Relaxed structures: Ga3AlP2Sb2

Films of Ga3AlP2Sb2 with (11-20) faces were cut to different thicknesses. Each has the bulk's composition, and bare surfaces. The in-plane lattice was held at the bulk's, and all atoms relaxed.

Ga3AlP2Sb2 (R3m), relaxed in r2SCAN:
{"group": "R3m", "cell": {"a": 4.106, "c": 40.384}, "sites": [["Al", "3a", 0, 0, 0.246], ["Ga", "3a", 0, 0, 0.0037], ["Ga", "3a", 0, 0, 0.5031], ["Ga", "3a", 0, 0, 0.7462], ["P", "3a", 0, 0, 0.1874], ["P", "3a", 0, 0, 0.6879], ["Sb", "3a", 0, 0, 0.4376], ["Sb", "3a", 0, 0, 0.9382]]}

Ga3AlP2Sb2 (R3m), relaxed in PBEsol:
{"group": "R3m", "cell": {"a": 4.091, "c": 40.291}, "sites": [["Al", "3a", 0, 0, 0.2459], ["Ga", "3a", 0, 0, 0.0039], ["Ga", "3a", 0, 0, 0.5032], ["Ga", "3a", 0, 0, 0.746], ["P", "3a", 0, 0, 0.1872], ["P", "3a", 0, 0, 0.6877], ["Sb", "3a", 0, 0, 0.4377], ["Sb", "3a", 0, 0, 0.9384]]}

The (11-20) surface of Ga3AlP2Sb2 (R3m), 4.1 Å film, relaxed in r2SCAN:
16
Lattice="13.6688 -0.0029 0 -1.2319 7.0042 0 0 0 15.0457" pbc="T T F"
Sb 1.759 3.734 6.038
Sb 9.232 0.238 6.051
P 5.494 1.959 6.541
P 11.708 5.488 6.526
Ga 6.865 0.19 7.223
Ga -0.598 3.727 7.231
Al 3.288 1.959 7.289
Ga 9.506 5.457 7.27
Ga 0.018 0.225 7.814
Ga 10.122 1.954 7.776
Ga 6.249 3.693 7.823
Al 2.672 5.461 7.757
P 12.324 1.986 8.52
P 4.878 5.461 8.505
Sb 2.375 0.232 9.008
Sb 8.616 3.74 8.994

The (11-20) surface of Ga3AlP2Sb2 (R3m), 4.1 Å film, relaxed in PBEsol:
16
Lattice="13.6362 0.0002 0 -1.2274 6.9787 0 0 0 15.0457" pbc="T T F"
Sb 9.206 0.231 6.049
Sb 1.753 3.716 6.023
P 5.477 1.94 6.519
P 11.682 5.476 6.508
Ga 6.85 0.185 7.238
Ga -0.589 3.724 7.241
Al 3.28 1.966 7.312
Ga 9.488 5.444 7.284
Al 2.667 5.456 7.733
Ga 0.024 0.234 7.805
Ga 10.102 1.955 7.762
Ga 6.236 3.674 7.808
P 12.296 1.986 8.537
P 4.863 5.429 8.527
Sb 2.366 0.226 9.023
Sb 8.592 3.72 8.997

The (11-20) surface of Ga3AlP2Sb2 (R3m), 6.1 Å film, relaxed in r2SCAN:
24
Lattice="13.6688 -0.0029 0 -1.2319 7.0042 0 0 0 17.0913" pbc="T T F"
Sb 9.316 0.504 6.103
Sb 1.848 4.01 6.088
P 5.613 2.143 6.456
P 11.822 5.646 6.456
Al 3.327 1.962 6.81
Ga 9.538 5.454 6.804
Ga 6.821 0.184 6.958
Ga -0.634 3.692 6.97
Sb 2.379 0.245 8.546
Ga 9.972 1.497 8.546
P 12.334 1.997 8.546
Ga 5.986 3.291 8.546
Sb 8.604 3.753 8.546
Al 2.535 4.99 8.546
P 4.892 5.504 8.546
Ga 12.197 6.793 8.546
Ga 6.821 0.184 10.134
Ga -0.634 3.692 10.122
Al 3.327 1.962 10.281
Ga 9.538 5.454 10.287
P 5.613 2.143 10.635
P 11.822 5.646 10.635
Sb 9.316 0.504 10.989
Sb 1.848 4.01 11.003

The (11-20) surface of Ga3AlP2Sb2 (R3m), 6.1 Å film, relaxed in PBEsol:
24
Lattice="13.6362 0.0002 0 -1.2274 6.9787 0 0 0 17.0913" pbc="T T F"
Sb 9.29 0.518 6.109
Sb 1.839 4.008 6.086
P 5.61 2.149 6.443
P 11.802 5.638 6.445
Ga 9.518 5.447 6.831
Al 3.323 1.974 6.854
Ga 6.807 0.194 6.987
Ga -0.626 3.688 6.999
Sb 2.37 0.218 8.546
Ga 9.952 1.458 8.546
P 12.308 1.983 8.546
Ga 5.952 3.259 8.546
Sb 8.58 3.726 8.546
Al 2.531 4.923 8.546
P 4.881 5.476 8.546
Ga 12.15 6.748 8.546
Ga 6.807 0.194 10.105
Ga -0.626 3.688 10.092
Al 3.323 1.974 10.237
Ga 9.518 5.447 10.26
P 5.61 2.149 10.648
P 11.802 5.638 10.646
Sb 9.29 0.518 10.982
Sb 1.839 4.008 11.005

The (11-20) surface of Ga3AlP2Sb2 (R3m), 8.2 Å film, relaxed in r2SCAN:
32
Lattice="13.6688 -0.0029 0 -1.2319 7.0042 0 0 0 19.137" pbc="T T F"
Sb 9.304 0.484 5.98
Sb 1.83 3.982 5.95
P 5.619 2.158 6.558
P 11.829 5.664 6.554
Al 3.32 2.039 6.921
Ga 9.533 5.529 6.915
Ga 6.888 0.228 7.066
Ga -0.568 3.741 7.078
Ga 10.031 1.609 8.295
Al 2.58 5.095 8.276
Sb 2.42 0.302 8.639
P 12.356 2.057 8.566
Ga 6.021 3.375 8.553
Sb 8.647 3.812 8.642
P 4.907 5.558 8.561
Ga 12.228 6.875 8.555
Sb 9.263 0.31 10.495
Sb 1.804 3.804 10.498
P 5.523 2.056 10.576
Ga 12.844 3.373 10.582
P 11.74 5.559 10.571
Ga 5.405 6.877 10.584
Ga 9.415 5.111 10.842
Al 3.196 1.593 10.861
Ga 0.048 0.239 12.059
Ga 6.272 3.73 12.071
Ga 10.149 2.027 12.222
Al 2.704 5.541 12.216
P 12.445 2.162 12.583
P 5.003 5.66 12.579
Sb 2.446 0.48 13.187
Sb 8.688 3.986 13.157

The (11-20) surface of Ga3AlP2Sb2 (R3m), 8.2 Å film, relaxed in PBEsol:
32
Lattice="13.6362 0.0002 0 -1.2274 6.9787 0 0 0 19.137" pbc="T T F"
Sb 1.824 3.96 5.93
Sb 9.278 0.482 5.971
P 5.61 2.163 6.564
P 11.808 5.656 6.561
Al 3.311 2.05 6.98
Ga 9.51 5.521 6.952
Ga 6.882 0.24 7.093
Ga -0.55 3.738 7.106
Al 2.575 5.062 8.248
Ga 10.008 1.599 8.274
P 12.325 2.047 8.568
Ga 6 3.362 8.567
P 4.894 5.535 8.565
Ga 12.191 6.849 8.57
Sb 2.411 0.284 8.676
Sb 8.625 3.794 8.67
Sb 9.239 0.304 10.468
Sb 1.797 3.773 10.461
P 5.508 2.045 10.572
Ga 12.805 3.359 10.567
P 11.711 5.536 10.569
Ga 5.386 6.851 10.57
Al 3.189 1.573 10.889
Ga 9.394 5.088 10.863
Ga 0.064 0.249 12.031
Ga 6.268 3.729 12.044
Ga 10.124 2.032 12.185
Al 2.697 5.539 12.157
P 12.422 2.166 12.576
P 4.996 5.653 12.573
Sb 2.438 0.471 13.207
Sb 8.665 3.971 13.166

The (11-20) surface of Ga3AlP2Sb2 (R3m), 10.2 Å film, relaxed in r2SCAN:
40
Lattice="13.6688 -0.0029 0 -1.2319 7.0042 0 0 0 21.1827" pbc="T T F"
Sb 9.317 0.543 6.026
Sb 1.841 4.04 5.992
P 5.647 2.185 6.565
P 11.853 5.69 6.563
Al 3.345 2.067 6.837
Ga 9.557 5.558 6.835
Ga 6.897 0.252 7.096
Ga -0.562 3.762 7.108
Ga 10.025 1.624 8.377
Al 2.581 5.114 8.351
Sb 2.408 0.316 8.48
Sb 8.641 3.828 8.498
P 12.362 2.063 8.611
Ga 6.038 3.378 8.587
P 4.918 5.565 8.607
Ga 12.24 6.881 8.589
Sb 9.283 0.363 10.591
Al 3.229 1.654 10.591
P 5.554 2.1 10.591
Ga 12.85 3.387 10.591
Sb 1.824 3.872 10.591
Ga 9.45 5.167 10.591
P 11.765 5.603 10.591
Ga 5.408 6.891 10.591
P 12.362 2.063 12.571
Ga 6.038 3.378 12.595
P 4.918 5.565 12.575
Ga 12.24 6.881 12.594
Sb 2.408 0.316 12.702
Sb 8.641 3.828 12.685
Ga 10.025 1.624 12.805
Al 2.581 5.114 12.832
Ga 6.897 0.252 14.087
Ga -0.562 3.762 14.075
Al 3.345 2.067 14.346
Ga 9.557 5.558 14.348
P 5.647 2.185 14.618
P 11.853 5.69 14.62
Sb 9.317 0.543 15.157
Sb 1.841 4.04 15.19

The (11-20) surface of Ga3AlP2Sb2 (R3m), 10.2 Å film, relaxed in PBEsol:
40
Lattice="13.6362 0.0002 0 -1.2274 6.9787 0 0 0 21.1827" pbc="T T F"
Sb 9.29 0.553 6.034
Sb 1.832 4.036 5.992
P 5.646 2.189 6.569
P 11.837 5.678 6.57
Al 3.34 2.081 6.878
Ga 9.538 5.552 6.859
Ga 6.887 0.259 7.13
Ga -0.548 3.755 7.144
Ga 10 1.612 8.381
Al 2.574 5.08 8.351
Sb 2.396 0.304 8.488
Sb 8.617 3.813 8.505
P 12.332 2.049 8.622
Ga 6.02 3.363 8.599
P 4.907 5.537 8.618
Ga 12.206 6.853 8.602
Sb 9.255 0.364 10.591
Al 3.223 1.642 10.591
P 5.546 2.09 10.591
Ga 12.813 3.373 10.591
Sb 1.814 3.854 10.591
Ga 9.429 5.149 10.591
P 11.74 5.579 10.591
Ga 5.39 6.864 10.591
P 12.332 2.049 12.561
Ga 6.02 3.363 12.584
P 4.907 5.537 12.564
Ga 12.206 6.853 12.581
Sb 2.396 0.304 12.695
Sb 8.617 3.813 12.678
Ga 10 1.612 12.802
Al 2.574 5.08 12.832
Ga -0.548 3.755 14.039
Ga 6.887 0.259 14.053
Al 3.34 2.081 14.305
Ga 9.538 5.552 14.323
P 5.646 2.189 14.614
P 11.837 5.678 14.613
Sb 9.29 0.553 15.148
Sb 1.832 4.036 15.19
